Relaxed structures: Ga4NAs3

In Ga4NAs3, one As atom in 12 (site 1 of 3) was replaced by S or Bi. All runs used one cell of 32 atoms, in which the atoms and the lattice relaxed.

Ga4NAs3 (Pm), relaxed in SG4 (VASP):
{"group": "Pm", "cell": {"a": 6.205, "b": 3.776, "c": 6.587, "beta": 90.5}, "sites": [["As", "1a", 0.1298, 0, 0.3372], ["As", "1a", 0.6202, 0, 0.6842], ["As", "1b", 0.6334, 0.5, 0.1476], ["Ga", "1a", 0.0206, 0, 0.7086], ["Ga", "1a", 0.5195, 0, 0.3359], ["Ga", "1b", 0.0232, 0.5, 0.1211], ["Ga", "1b", 0.437, 0.5, 0.8314], ["N", "1b", 0.1203, 0.5, 0.834]]}

Ga4NAs3 (Pm), relaxed in r2SCAN+D4 (our DFT code):
{"group": "Pm", "cell": {"a": 6.204, "b": 3.779, "c": 6.567, "beta": 90.4}, "sites": [["As", "1a", 0.1307, 0, 0.3358], ["As", "1a", 0.6196, 0, 0.6831], ["As", "1b", 0.6329, 0.5, 0.15], ["Ga", "1a", 0.0189, 0, 0.7055], ["Ga", "1a", 0.5186, 0, 0.3352], ["Ga", "1b", 0.0218, 0.5, 0.123], ["Ga", "1b", 0.4398, 0.5, 0.8326], ["N", "1b", 0.1218, 0.5, 0.8348]]}

S substituting for As (site 1 of 3) in Ga4NAs3 (Pm), 1 in 12, relaxed in r2SCAN (our DFT code):
32
Lattice="-6.2099 0 6.5653 6.2293 0 6.584 -6.2196 7.6149 -0.0093" pbc="T T T"
N -5.424 5.711 1.062
Ga 0.159 0.011 1.899
As -2.356 3.795 2.054
Ga -3.007 0.002 4.387
As 0.774 0.017 4.376
As -5.445 3.791 4.367
Ga -3.022 3.811 4.353
As 0.81 3.824 4.391
Ga -3.022 7.611 4.353
As -2.274 1.908 5.595
S -8.499 5.711 5.568
As -2.289 5.711 5.578
Ga -6.028 5.711 5.729
Ga -6.064 1.89 5.773
Ga 0.156 1.917 5.782
Ga 0.136 5.711 5.778
N -5.485 5.711 7.628
N -5.447 1.914 7.662
Ga -3.475 1.93 7.691
N 0.773 1.893 7.671
Ga 2.744 1.877 7.701
Ga -9.68 5.711 7.699
Ga -3.499 5.711 7.661
Ga 0.166 0.004 8.482
Ga -6.054 3.803 8.472
Ga 0.169 3.797 8.473
As -2.346 0.013 8.629
As -2.347 3.841 8.674
As -2.347 7.582 8.674
Ga -2.997 3.805 10.962
As -5.4 7.599 10.956
As -2.265 1.9 12.169

S substituting for As (site 1 of 3) in Ga4NAs3 (Pm), 1 in 12, relaxed in PBEsol (our DFT code):
32
Lattice="-6.1887 0 6.547 6.2185 0 6.5754 -6.2036 7.6002 -0.0142" pbc="T T T"
N -5.413 5.7 1.062
Ga 0.166 0.008 1.886
As -2.344 3.784 2.037
As -5.434 3.781 4.347
Ga -3.008 3.804 4.336
Ga -3.008 7.596 4.336
As 0.77 0.019 4.362
As 0.812 3.818 4.377
Ga -9.188 7.599 4.365
As -2.262 1.908 5.589
S -8.469 5.7 5.558
As -2.28 5.7 5.571
Ga -6.013 5.7 5.714
Ga -6.037 1.884 5.76
Ga 0.167 1.917 5.775
Ga 0.142 5.7 5.77
N -5.48 5.7 7.616
Ga -3.5 5.7 7.645
N -5.434 1.91 7.65
Ga -3.468 1.932 7.68
N 0.769 1.89 7.664
Ga 2.735 1.868 7.694
Ga -9.65 5.7 7.674
Ga -6.029 3.796 8.446
Ga 0.181 3.792 8.447
Ga 0.175 0.004 8.46
As -2.329 0.016 8.599
As -2.33 3.838 8.648
As -2.33 7.562 8.648
Ga -2.969 3.802 10.94
As -5.377 7.583 10.924
As -2.247 1.892 12.15

S substituting for As (site 1 of 3) in Ga4NAs3 (Pm), 1 in 12, relaxed in SG4 (VASP):
32
Lattice="-6.1737 0 6.5324 6.2088 0 6.5659 -6.1912 7.5913 -0.0168" pbc="T T T"
N -5.403 5.693 1.061
Ga 0.17 0.007 1.876
As -2.336 3.779 2.026
As -5.425 3.776 4.334
Ga -2.999 3.8 4.323
Ga -2.999 7.587 4.323
As 0.766 0.02 4.351
As 0.811 3.814 4.367
Ga -9.163 7.587 4.355
S -8.448 5.693 5.548
As -2.254 1.907 5.581
As -2.275 5.693 5.563
Ga -5.997 5.693 5.704
Ga -6.018 1.88 5.752
Ga 0.173 1.915 5.769
Ga 0.145 5.693 5.765
N -5.424 1.908 7.639
N -5.472 5.693 7.603
Ga -3.5 5.693 7.632
Ga -3.465 1.932 7.668
N 0.768 1.887 7.656
Ga 2.726 1.864 7.685
Ga -9.632 5.693 7.655
Ga 0.182 0.004 8.44
Ga -6.01 3.792 8.423
Ga 0.188 3.789 8.425
As -2.318 0.017 8.575
As -2.319 3.836 8.628
As -2.319 7.551 8.628
Ga -2.954 3.8 10.921
As -5.362 7.573 10.899
As -2.236 1.889 12.13

S substituting for As (site 1 of 3) in Ga4NAs3 (Pm), 1 in 12, relaxed in r2SCAN+D4 (our DFT code):
32
Lattice="-6.1831 0 6.5361 6.2047 0 6.5568 -6.1939 7.5815 -0.0104" pbc="T T T"
N -5.403 5.686 1.059
Ga 0.161 0.01 1.888
As -2.342 3.778 2.043
As -5.425 3.774 4.343
Ga -3.01 3.794 4.331
Ga -3.01 7.578 4.331
Ga -2.992 0.001 4.368
As 0.769 0.017 4.354
As 0.807 3.807 4.369
S -8.462 5.686 5.545
As -2.264 1.9 5.571
As -2.28 5.686 5.555
Ga -6.037 1.881 5.747
Ga -6.006 5.686 5.704
Ga 0.157 1.909 5.757
Ga 0.135 5.686 5.753
N -5.425 1.906 7.632
N 0.769 1.885 7.642
N -5.465 5.686 7.598
Ga -3.485 5.686 7.63
Ga -3.46 1.923 7.661
Ga 2.734 1.868 7.671
Ga -9.638 5.686 7.665
Ga 0.168 0.004 8.445
Ga -6.026 3.787 8.434
Ga 0.172 3.781 8.435
As -2.331 0.013 8.59
As -2.331 3.825 8.636
As -2.331 7.547 8.636
Ga -2.981 3.789 10.914
As -5.376 7.565 10.905
As -2.253 1.891 12.118

S substituting for As (site 1 of 3) in Ga4NAs3 (Pm), 1 in 12, relaxed in HSE06 (our DFT code):
32
Lattice="-6.2181 0 6.5741 6.2373 0 6.5925 -6.2277 7.6254 -0.0092" pbc="T T T"
N -5.433 5.719 1.058
Ga 0.164 0.011 1.892
As -2.357 3.8 2.056
Ga -3.009 0 4.399
As 0.774 0.017 4.376
As -5.454 3.796 4.367
Ga -3.022 3.816 4.359
As 0.807 3.829 4.393
Ga -3.022 7.622 4.359
As -2.277 1.91 5.607
S -8.507 5.719 5.577
As -2.295 5.719 5.592
Ga -6.03 5.719 5.736
Ga -6.068 1.897 5.781
Ga 0.159 1.915 5.79
Ga 0.136 5.719 5.786
N -5.495 5.719 7.636
N -5.455 1.933 7.668
Ga -3.487 1.938 7.705
N 0.772 1.879 7.677
Ga 2.741 1.875 7.715
Ga -9.699 5.719 7.707
Ga -3.511 5.719 7.679
Ga 0.165 0.002 8.491
Ga -6.063 3.81 8.482
Ga 0.174 3.802 8.476
As -2.348 0.013 8.64
As -2.346 3.847 8.692
As -2.346 7.591 8.692
Ga -3 3.813 10.982
As -5.411 7.609 10.967
As -2.267 1.902 12.19

S substituting for As (site 1 of 3) in Ga4NAs3 (Pm), 1 in 12, relaxed in LDA (CP2K):
32
Lattice="-6.1524 0 6.5075 6.1805 0 6.5343 -6.1664 7.5503 -0.0134" pbc="T T T"
N -5.38 5.663 1.055
Ga 0.162 0.007 1.877
As -2.331 3.758 2.028
As 0.765 0.019 4.335
As -5.401 3.756 4.321
Ga -2.992 3.779 4.309
Ga -9.133 7.547 4.339
Ga -2.992 7.546 4.309
As 0.807 3.792 4.35
S -8.419 5.663 5.526
As -2.268 5.663 5.536
As -2.25 1.895 5.555
Ga -6.004 1.872 5.721
Ga 0.162 1.904 5.735
Ga -5.984 5.663 5.675
Ga 0.139 5.663 5.73
N -5.401 1.898 7.604
Ga -3.442 1.92 7.634
N 0.765 1.877 7.617
Ga 2.724 1.856 7.647
Ga -9.586 5.663 7.626
N -5.447 5.663 7.569
Ga -3.474 5.663 7.599
Ga 0.17 0.004 8.411
Ga -5.997 3.772 8.398
Ga 0.176 3.768 8.398
As -2.317 0.017 8.548
As -2.316 3.814 8.596
As -2.316 7.511 8.596
Ga -2.953 3.778 10.874
As -5.345 7.533 10.858
As -2.236 1.88 12.076

Bi substituting for As (site 1 of 3) in Ga4NAs3 (Pm), 1 in 12, relaxed in r2SCAN (our DFT code):
32
Lattice="-6.2577 0 6.6401 6.2983 0 6.679 -6.278 7.6408 -0.0195" pbc="T T T"
N -5.57 5.731 1.125
Ga -3.597 5.731 1.235
Ga 0.111 0.012 1.977
As -2.395 3.818 2.136
Ga -3.087 0.145 4.302
As 0.881 0.017 4.43
As -5.397 3.804 4.411
Ga -2.974 3.815 4.442
As 0.788 3.804 4.428
Ga 3.304 0.005 4.461
Bi -8.549 5.731 5.612
As -2.287 1.907 5.658
As -2.268 5.731 5.662
Ga -6.134 1.926 5.831
Ga -5.936 5.731 5.84
Ga 0.144 1.894 5.85
Ga 0.17 5.731 5.869
N -5.495 1.901 7.731
Ga -3.512 1.873 7.734
N 0.783 1.919 7.75
Ga 2.766 1.947 7.753
N -5.42 5.731 7.765
Ga -3.441 5.731 7.788
Ga -6.135 3.833 8.595
Ga 0.131 3.809 8.637
Ga -6.135 7.629 8.595
As 3.911 0.048 8.727
As -2.367 3.773 8.707
As -2.375 0.003 8.796
Ga -3.066 3.676 10.962
As 0.808 0.016 11.088
As -2.266 1.914 12.317

Bi substituting for As (site 1 of 3) in Ga4NAs3 (Pm), 1 in 12, relaxed in PBEsol (our DFT code):
32
Lattice="-6.2421 0 6.6331 6.2981 0 6.6866 -6.2701 7.6012 -0.0267" pbc="T T T"
N -5.571 5.701 1.127
Ga -3.607 5.701 1.246
Ga 0.124 0.014 1.964
As -2.384 3.798 2.131
Ga -3.09 0.142 4.287
As 0.888 0.021 4.42
As -5.382 3.78 4.393
Ga -2.956 3.789 4.439
As 0.775 3.787 4.421
Ga 3.314 0.012 4.466
Bi -8.524 5.701 5.622
As -2.274 1.881 5.674
As -2.255 5.701 5.676
Ga -6.111 1.919 5.831
Ga -5.9 5.701 5.831
Ga 0.159 1.882 5.858
Ga 0.186 5.701 5.88
N -5.489 1.892 7.731
Ga -3.515 1.859 7.737
N 0.781 1.908 7.758
Ga 2.755 1.941 7.764
N -5.411 5.701 7.76
Ga -3.439 5.701 7.79
Ga -6.106 3.813 8.565
Ga 0.152 3.787 8.624
Ga -6.106 7.589 8.565
As 3.922 0.05 8.724
As -2.348 3.75 8.697
As -2.356 0.003 8.791
Ga -3.062 3.658 10.947
As 0.803 0.013 11.08
As -2.246 1.92 12.334

Bi substituting for As (site 1 of 3) in Ga4NAs3 (Pm), 1 in 12, relaxed in SG4 (VASP):
32
Lattice="-6.2275 0 6.6211 6.2894 0 6.6802 -6.2584 7.5855 -0.0295" pbc="T T T"
N -5.565 5.689 1.127
Ga -3.608 5.689 1.251
Ga 0.129 0.014 1.955
As -2.375 3.789 2.125
Ga -3.087 0.141 4.275
As 0.89 0.023 4.408
As -5.369 3.77 4.378
Ga -2.942 3.778 4.434
As 0.767 3.78 4.41
Ga 3.317 0.015 4.464
Bi -8.502 5.689 5.617
As -2.266 1.869 5.673
As -2.246 5.689 5.674
Ga -6.093 1.916 5.824
Ga -5.874 5.689 5.82
Ga 0.165 1.877 5.853
Ga 0.194 5.689 5.878
N -5.48 1.889 7.721
Ga -3.515 1.853 7.729
N -5.4 5.689 7.749
N 0.779 1.904 7.751
Ga 2.743 1.94 7.758
Ga -3.436 5.689 7.783
Ga -6.088 3.807 8.541
Ga -6.088 7.571 8.541
Ga 0.16 3.779 8.606
As 3.922 0.052 8.707
As -2.336 3.741 8.677
As -2.344 0.004 8.776
Ga -3.056 3.651 10.925
As 0.798 0.013 11.061
As -2.235 1.924 12.324

Bi substituting for As (site 1 of 3) in Ga4NAs3 (Pm), 1 in 12, relaxed in r2SCAN+D4 (our DFT code):
32
Lattice="-6.2314 0 6.6121 6.2743 0 6.6532 -6.2529 7.6025 -0.0205" pbc="T T T"
N -5.55 5.702 1.123
Ga -3.583 5.702 1.232
Ga 0.112 0.012 1.969
As -2.38 3.798 2.127
Ga -3.076 0.144 4.281
As 0.878 0.017 4.408
Ga 3.292 0.006 4.443
As -5.375 3.784 4.388
Ga -2.961 3.796 4.423
As 0.782 3.786 4.407
As -2.276 1.895 5.636
Bi -8.513 5.702 5.589
As -2.257 5.702 5.641
Ga -6.108 1.918 5.806
Ga 0.145 1.884 5.826
Ga -5.909 5.702 5.813
Ga 0.172 5.702 5.845
N -5.474 1.894 7.703
Ga -3.498 1.863 7.704
N 0.779 1.908 7.723
Ga 2.755 1.938 7.724
N -5.4 5.702 7.736
Ga -3.426 5.702 7.758
Ga -6.107 3.813 8.557
Ga 0.134 3.789 8.601
Ga -6.107 7.591 8.557
As 3.901 0.048 8.691
As -2.352 3.753 8.67
As -2.359 0.003 8.76
Ga -3.055 3.657 10.914
As 0.803 0.016 11.04
As -2.255 1.906 12.269

Bi substituting for As (site 1 of 3) in Ga4NAs3 (Pm), 1 in 12, relaxed in HSE06 (our DFT code):
32
Lattice="-6.2649 0 6.6503 6.3132 0 6.6965 -6.289 7.6391 -0.0231" pbc="T T T"
N -5.578 5.729 1.126
Ga -3.611 5.729 1.233
Ga 0.119 0.012 1.979
As -2.396 3.816 2.13
Ga -3.093 0.14 4.306
As 0.887 0.018 4.44
As -5.402 3.802 4.417
Ga -2.974 3.812 4.443
As 0.788 3.804 4.439
Ga 3.315 0.007 4.466
Bi -8.557 5.729 5.626
As -2.286 1.901 5.674
As -2.268 5.729 5.677
Ga -6.137 1.927 5.848
Ga 0.152 1.892 5.872
Ga -5.94 5.729 5.853
Ga 0.178 5.729 5.89
N -5.503 1.904 7.748
Ga -3.525 1.874 7.747
N 0.786 1.916 7.771
Ga 2.764 1.945 7.77
N -5.429 5.729 7.779
Ga -3.454 5.729 7.799
Ga -6.134 3.832 8.604
Ga -6.134 7.626 8.604
As 3.925 0.047 8.743
As -2.364 3.773 8.719
Ga 0.144 3.808 8.652
As -2.372 0.003 8.804
Ga -3.069 3.68 10.979
As 0.812 0.015 11.112
As -2.262 1.919 12.348

Bi substituting for As (site 1 of 3) in Ga4NAs3 (Pm), 1 in 12, relaxed in LDA (CP2K):
32
Lattice="-6.2018 0 6.5873 6.2565 0 6.6395 -6.2291 7.5575 -0.0261" pbc="T T T"
N -5.528 5.668 1.115
Ga -3.568 5.668 1.231
Ga 0.12 0.012 1.954
As -2.369 3.775 2.117
Ga -3.061 0.136 4.265
As 0.881 0.019 4.392
Ga 3.29 0.009 4.434
As -5.348 3.76 4.365
Ga -2.939 3.769 4.408
As 0.777 3.764 4.391
As -2.261 1.875 5.63
Bi -8.477 5.668 5.577
As -2.244 5.668 5.634
Ga -6.075 1.907 5.785
Ga 0.154 1.872 5.811
Ga -5.883 5.668 5.786
Ga 0.179 5.668 5.832
N -5.452 1.882 7.678
Ga -3.484 1.851 7.684
N 0.778 1.897 7.704
Ga 2.745 1.927 7.71
N -5.381 5.668 7.706
Ga -3.415 5.668 7.735
Ga -6.072 3.79 8.515
Ga -6.072 7.546 8.515
As -2.334 3.731 8.639
Ga 0.148 3.766 8.567
As -2.341 0.004 8.73
As 3.895 0.047 8.665
Ga -3.034 3.642 10.878
As 0.804 0.014 11.005
As -2.233 1.903 12.244
